Relaxed structures: Cd5HgSSe5

In Cd5HgSSe5, every Hg atom was replaced by Mg, Zn or Pb. Each began in the structure of Cd5HgSSe5, and the atoms and the lattice relaxed within its symmetry.

Cd5HgSSe5 (R3), relaxed in r2SCAN0 (VASP):
{"group": "R3", "cell": {"a": 7.441, "c": 21.034}, "sites": [["Cd", "3a", 0, 0, 0.4968], ["Cd", "3a", 0, 0, 0.8353], ["Cd", "9b", 0.0036, 0.6789, 0.3346], ["Hg", "3a", 0, 0, 0.1638], ["S", "3a", 0, 0, 0.3752], ["Se", "3a", 0, 0, 0.0383], ["Se", "3a", 0, 0, 0.7093], ["Se", "9b", 0.0031, 0.6684, 0.2086]]}

Cd5HgSSe5 (R3), relaxed in WC (SIESTA):
{"group": "R3", "cell": {"a": 7.409, "c": 20.749}, "sites": [["Cd", "3a", 0, 0, 0.4946], ["Cd", "3a", 0, 0, 0.8373], ["Cd", "9b", 0.0041, 0.6777, 0.335], ["Hg", "3a", 0, 0, 0.1657], ["S", "3a", 0, 0, 0.3728], ["Se", "3a", 0, 0, 0.0384], ["Se", "3a", 0, 0, 0.7101], ["Se", "9b", 0.0051, 0.6681, 0.2081]]}

Cd5MgSSe5 (R3), relaxed in PBEsol (our DFT code):
{"group": "R3", "cell": {"a": 7.369, "c": 20.807}, "sites": [["Cd", "3a", 0, 0, 0.4978], ["Cd", "3a", 0, 0, 0.8349], ["Cd", "9b", 0.0006, 0.6774, 0.3343], ["Mg", "3a", 0, 0, 0.1648], ["S", "3a", 0, 0, 0.3757], ["Se", "3a", 0, 0, 0.0414], ["Se", "3a", 0, 0, 0.7082], ["Se", "9b", 0.002, 0.675, 0.2076]]}

Cd5MgSSe5 (R3), relaxed in HSE06 (our DFT code):
{"group": "R3", "cell": {"a": 7.44, "c": 20.981}, "sites": [["Cd", "3a", 0, 0, 0.4982], ["Cd", "3a", 0, 0, 0.8345], ["Cd", "9b", 0.0104, 0.6668, 0.0009], ["Mg", "3a", 0, 0, 0.1651], ["S", "3a", 0, 0, 0.3757], ["Se", "3a", 0, 0, 0.0423], ["Se", "3a", 0, 0, 0.7078], ["Se", "9b", 0.0015, 0.6762, 0.2073]]}

Cd5MgSSe5 (R3), relaxed in r2SCAN0 (VASP):
{"group": "R3", "cell": {"a": 7.398, "c": 20.871}, "sites": [["Cd", "3a", 0, 0, 0.1654], ["Cd", "3a", 0, 0, 0.5016], ["Cd", "9b", 0.0002, 0.6769, 0.6658], ["Mg", "3a", 0, 0, 0.8351], ["S", "3a", 0, 0, 0.6241], ["Se", "3a", 0, 0, 0.2922], ["Se", "3a", 0, 0, 0.9576], ["Se", "9b", 0.0104, 0.6681, 0.4595]]}

Cd5MgSSe5 (R3), relaxed in WC (SIESTA):
{"group": "R3", "cell": {"a": 7.372, "c": 20.693}, "sites": [["Cd", "3a", 0, 0, 0.1647], ["Cd", "3a", 0, 0, 0.5014], ["Cd", "9b", 0.0137, 0.6686, 0.3319], ["Mg", "3a", 0, 0, 0.8363], ["S", "3a", 0, 0, 0.6236], ["Se", "3a", 0, 0, 0.2919], ["Se", "3a", 0, 0, 0.9606], ["Se", "9b", 0.008, 0.6685, 0.4592]]}

Cd5ZnSSe5 (R3), relaxed in PBEsol (our DFT code):
{"group": "R3", "cell": {"a": 7.305, "c": 20.643}, "sites": [["Cd", "3a", 0, 0, 0.1675], ["Cd", "3a", 0, 0, 0.4995], ["Cd", "9b", 0.0042, 0.6813, 0.666], ["S", "3a", 0, 0, 0.6223], ["Se", "3a", 0, 0, 0.2946], ["Se", "3a", 0, 0, 0.9538], ["Se", "9b", 0.0012, 0.6862, 0.7937], ["Zn", "3a", 0, 0, 0.835]]}

Cd5ZnSSe5 (R3), relaxed in r2SCAN0 (VASP):
{"group": "R3", "cell": {"a": 7.341, "c": 20.726}, "sites": [["Cd", "3a", 0, 0, 0.1678], ["Cd", "3a", 0, 0, 0.4994], ["Cd", "9b", 0.0046, 0.6809, 0.6659], ["S", "3a", 0, 0, 0.6224], ["Se", "3a", 0, 0, 0.2948], ["Se", "3a", 0, 0, 0.9536], ["Se", "9b", 0.0015, 0.6862, 0.7938], ["Zn", "3a", 0, 0, 0.8346]]}

Cd5ZnSSe5 (R3), relaxed in WC (SIESTA):
{"group": "R3", "cell": {"a": 7.304, "c": 20.51}, "sites": [["Cd", "3a", 0, 0, 0.1673], ["Cd", "3a", 0, 0, 0.4991], ["Cd", "9b", 0.0044, 0.6822, 0.6656], ["S", "3a", 0, 0, 0.6222], ["Se", "3a", 0, 0, 0.2951], ["Se", "3a", 0, 0, 0.9543], ["Se", "9b", 0.0013, 0.6862, 0.794], ["Zn", "3a", 0, 0, 0.8349]]}

Cd5PbSSe5 (R3), relaxed in PBEsol (our DFT code):
{"group": "R3", "cell": {"a": 7.549, "c": 21.154}, "sites": [["Cd", "3a", 0, 0, 0.1618], ["Cd", "3a", 0, 0, 0.5105], ["Cd", "9b", 0.0092, 0.6756, 0.3316], ["Pb", "3a", 0, 0, 0.8314], ["S", "3a", 0, 0, 0.6306], ["Se", "3a", 0, 0, 0.2873], ["Se", "3a", 0, 0, 0.9682], ["Se", "9b", 0.0361, 0.6931, 0.1224]]}

Cd5PbSSe5 (R3), relaxed in HSE06 (our DFT code):
{"group": "R3", "cell": {"a": 7.647, "c": 21.285}, "sites": [["Cd", "3a", 0, 0, 0.163], ["Cd", "3a", 0, 0, 0.5094], ["Cd", "9b", 0.0077, 0.6738, 0.3318], ["Pb", "3a", 0, 0, 0.8296], ["S", "3a", 0, 0, 0.6306], ["Se", "3a", 0, 0, 0.2887], ["Se", "3a", 0, 0, 0.9661], ["Se", "9b", 0.036, 0.6948, 0.1229]]}

Cd5PbSSe5 (R3), relaxed in r2SCAN0 (VASP):
{"group": "R3", "cell": {"a": 7.634, "c": 20.967}, "sites": [["Cd", "3a", 0, 0, 0.4894], ["Cd", "3a", 0, 0, 0.8354], ["Cd", "9b", 0.0045, 0.671, 0.335], ["Pb", "3a", 0, 0, 0.1753], ["S", "3a", 0, 0, 0.367], ["Se", "3a", 0, 0, 0.0378], ["Se", "3a", 0, 0, 0.7095], ["Se", "9b", 0.0072, 0.6334, 0.2096]]}

Cd5PbSSe5 (R3), relaxed in WC (SIESTA):
{"group": "R3", "cell": {"a": 7.432, "c": 21.297}, "sites": [["Cd", "3a", 0, 0, 0.1412], ["Cd", "3a", 0, 0, 0.5084], ["Cd", "9b", 0.0055, 0.6431, 0.9963], ["Pb", "3a", 0, 0, 0.8529], ["S", "3a", 0, 0, 0.6261], ["Se", "3a", 0, 0, 0.2743], ["Se", "3a", 0, 0, 0.9961], ["Se", "9b", 0.0087, 0.688, 0.4545]]}

Cd5PbSSe5 (R3), held on the lattice of Cd5HgSSe5, relaxed in r2SCAN (our DFT code):
{"group": "R3", "cell": {"a": 7.471, "c": 21.122}, "sites": [["Cd", "3a", 0, 0, 0.1426], ["Cd", "3a", 0, 0, 0.5092], ["Cd", "9b", 0.0066, 0.6469, 0.9967], ["Pb", "3a", 0, 0, 0.8491], ["S", "3a", 0, 0, 0.6281], ["Se", "3a", 0, 0, 0.2758], ["Se", "3a", 0, 0, 0.9907], ["Se", "9b", 0.004, 0.6871, 0.4553]]}

Cd5PbSSe5 (R3), held on the lattice of Cd5HgSSe5, relaxed in PBEsol (our DFT code):
{"group": "R3", "cell": {"a": 7.406, "c": 20.945}, "sites": [["Cd", "3a", 0, 0, 0.1392], ["Cd", "3a", 0, 0, 0.5084], ["Cd", "9b", 0.0073, 0.6449, 0.9962], ["Pb", "3a", 0, 0, 0.8525], ["S", "3a", 0, 0, 0.6273], ["Se", "3a", 0, 0, 0.2739], ["Se", "3a", 0, 0, 0.9959], ["Se", "9b", 0.0104, 0.6887, 0.4553]]}

Cd5PbSSe5 (R3), held on the lattice of Cd5HgSSe5, relaxed in r2SCAN0 (VASP):
{"group": "R3", "cell": {"a": 7.441, "c": 21.034}, "sites": [["Cd", "3a", 0, 0, 0.4914], ["Cd", "3a", 0, 0, 0.8554], ["Cd", "9b", 0.0248, 0.6858, 0.3365], ["Pb", "3a", 0, 0, 0.1519], ["S", "3a", 0, 0, 0.3722], ["Se", "3a", 0, 0, 0.0106], ["Se", "3a", 0, 0, 0.7231], ["Se", "9b", 0.0191, 0.6692, 0.2114]]}

Cd5PbSSe5 (R3), held on the lattice of Cd5HgSSe5, relaxed in WC (SIESTA):
{"group": "R3", "cell": {"a": 7.409, "c": 20.748}, "sites": [["Cd", "3a", 0, 0, 0.1397], ["Cd", "3a", 0, 0, 0.5082], ["Cd", "9b", 0.0066, 0.6434, 0.9952], ["Pb", "3a", 0, 0, 0.8538], ["S", "3a", 0, 0, 0.6276], ["Se", "3a", 0, 0, 0.273], ["Se", "3a", 0, 0, 0.9983], ["Se", "9b", 0.0098, 0.6887, 0.4552]]}
